Tetragonal CsKMnF4 from first principles

The starting structure is that of K2CuF4 (I4/mcm), with Cu replaced by Mn, and the K on one of its sites replaced by Cs.

VASP relaxed the atoms and the lattice in PBE+U, with PBE PAW potentials (F, K_sv, Mn_pv, Cs_sv), a 520 eV cutoff, Gaussian smearing of 0.05 eV, U = 3.9 eV on Mn d and 4×4×4 k-points along the computed cell's own vectors. r2SCAN was run once at that geometry, with no U, from the same starting spins. The spins are collinear and spin–orbit coupling is left out, so no moment has an orbital part. An atom's moment is the part within a sphere round it, so the atoms' moments needn't add up to the cell's. In a test, such moments on V to Ni lay typically 0.2 to 0.4 μB from measured ordered moments. In a test, a search of spin orders like the one below ended with antiparallel spins for three in four known antiferromagnets, and with parallel ones for seven in eight ferromagnets.

Computing times, on virtual CPUs of a shared server
Method | k-points | Work | Runs | Total CPU time
PBE+U (VASP) | 4×4×4 | 1 cell of 28 atoms, relaxed | 6 | 6.2 h
r2SCAN (VASP) | 4×4×4 | 1 cell of 28 atoms, fixed geometry | 1 | 2.2 h
A total includes any relaxation, mostly from another method's geometry, and further runs for band edges, spin states, other properties or references, whose cells and meshes can differ.

The PBE+U formation energy is against the pure elements, each relaxed by the same method but with no U on Mn. It includes the fitted corrections of Wang et al. (2021) that the Materials Project uses: −0.462 eV for each F and −1.668 eV for each Mn. In a test on known compounds, such values lay typically 0.05 eV per atom from measured enthalpies, and over 0.18 in one case of ten. It doesn't show whether the crystal is stable against other compounds.

The crystal is tetragonal (P4/mmm). Its 28-atom cell in POSCAR format:
CsKMnF4
1.0
0 -6.1214 0
-6.1214 0 0
3.0607 -3.0607 -14.3286
F K Mn Cs
16 4 4 4
Direct
0.1769 0.8231 0.6461
0.5 0.5 0.5
0.0764 0.4236 0.8473
0 0.5 0.5
0.25 0.25 0
0.8231 0.1769 0.3539
0.5764 0.9236 0.8473
0.9236 0.5764 0.1527
0.3231 0.6769 0.3539
0.5 0 0.5
0.75 0.75 0
0.4236 0.0764 0.1527
0.25 0.75 0
0.6769 0.3231 0.6461
0.75 0.25 0
0 0 0.5
0.3196 0.1804 0.3608
0.6804 0.8196 0.6392
0.1804 0.3196 0.6392
0.8196 0.6804 0.3608
0.5 0 0
0 0.5 0
0.75 0.25 0.5
0.25 0.75 0.5
0.4236 0.5764 0.1528
0.5764 0.4236 0.8472
0.9236 0.0764 0.1528
0.0764 0.9236 0.8472

Spin moments in μB, in the same order of atoms:
PBE+U: −0.02 0.00 −0.02 0.00 0.00 0.02 0.02 −0.02 −0.02 0.00 0.00 0.02 0.00 0.02 0.00 0.00 0.00 0.00 0.00 0.00 4.66 −4.66 4.66 −4.66 0.00 0.00 0.00 0.00
r2SCAN: −0.03 0.00 −0.03 0.00 0.00 0.03 0.03 −0.03 −0.03 0.00 0.00 0.03 0.00 0.03 0.00 0.00 0.00 0.00 0.00 0.00 4.60 −4.60 4.59 −4.59 0.00 0.00 0.00 0.00

Net spin moment of the 28-atom cell: PBE+U gives 0.00 μB, r2SCAN gives 0.00 μB
Formation energy: PBE+U gives −2.988 eV/atom
Volume: PBE+U gives 19.18 Å³ per atom

In PBE+U the state given has antiparallel spins that cancel, and a gap at the computed k-points. Its spins started with sizes of 5 μB on Mn. The crystal was first relaxed from a start with parallel spins, and two other patterns of signs were then tried at that geometry. The lower lay 13 meV per atom of Mn below the first state, so it was relaxed in its turn and is the one given. The first had parallel spins, with a net moment of 20.00 μB for this cell. An order that wasn't tried may lie lower. The relaxation kept the symmetry of the atoms and their starting spins. Any distortions of under 0.02 Å were then averaged out. The crystal started in the space group I4/mcm and ended in P4/mmm. That change may belong to this one state at 0 K, and need not be seen in a sample.